Computed properties of La4In5O13 (Pbam)

La4In5O13 was derived from La4In5S13 (Pbam) by replacing S by O.

Method
Our DFT code relaxed the cell in r2SCAN, with our DFT code's soft PAW datasets, plane waves to 500 eV, Gaussian smearing of 0.1 eV. A copy was also relaxed with PBEsol (our DFT code) and the machine-learned potential SevenNet-0.

Computing times, on virtual CPUs of a shared AMD EPYC server
Method | k-points | One run
r2SCAN (our DFT code) | 4×2×10 | 2.6 min on 4 CPUs
PBEsol (our DFT code) | 4×2×10 | 3 min on 4 CPUs
v2-sregTM (VASP) | 4×2×10 | not given
r2SCAN+D4 (our DFT code) | 4×2×10 | 1.7 min on 4 CPUs
HSE06 (VASP) | 4×2×10 | not given
SevenNet-0 | n/a | under 1 s on 1 CPU
One run is the wall time to compute the 44-atom cell from scratch, at fixed geometry with those k-points, plus any analysis of its bands, orbitals and charges, which differs between methods. HSE06 (VASP) takes its exact exchange from every second k-point along each axis.

The density of states is a broadened average over interpolated bands, and can be 20% or more from the value at the Fermi level itself.

Structure
data_La4In5O13
_symmetry_space_group_name_H-M 'Pbam'
_symmetry_Int_Tables_number 55
_cell_length_a 9.98
_cell_length_b 18.115
_cell_length_c 3.458
_cell_angle_alpha 90
_cell_angle_beta 90
_cell_angle_gamma 90
loop_
_atom_site_label
_atom_site_fract_x
_atom_site_fract_y
_atom_site_fract_z
O1 0 0.5 0
O2 0.1701 0.3875 0.5
O3 0.0005 0.0841 0.5
O4 0.2096 0.0197 0
O5 0.308 0.2675 0
O6 0.3499 0.129 0.5
O7 0.0585 0.2355 0.5
In1 0.358 0.3274 0.5
In2 0.3394 0.0055 0.5
In3 0 0 0
La1 0.0277 0.3366 0
La2 0.1709 0.1556 0

Stability
At 0 K, PBEsol finds no imaginary vibration at the zone centre.

Properties
Formation energy (eV/atom): r2SCAN gives −2.587, PBEsol gives −2.389, SevenNet-0 gives −2.391
Volume per atom (Å³): r2SCAN gives 14.21, PBEsol gives 14.02, SevenNet-0 gives 14.56
Bulk modulus (GPa): r2SCAN gives 145, PBEsol gives 144, SevenNet-0 gives 128
Density of states within 0.4 eV of E_F (states/eV per atom): r2SCAN gives 0.10, PBEsol gives 0.11
Shear modulus (GPa): r2SCAN gives 56, PBEsol gives 54, SevenNet-0 gives 45
Debye temperature from elasticity (K): r2SCAN gives 388, PBEsol gives 379, SevenNet-0 gives 348

It has no band gap in r2SCAN. It has none in HSE06 either.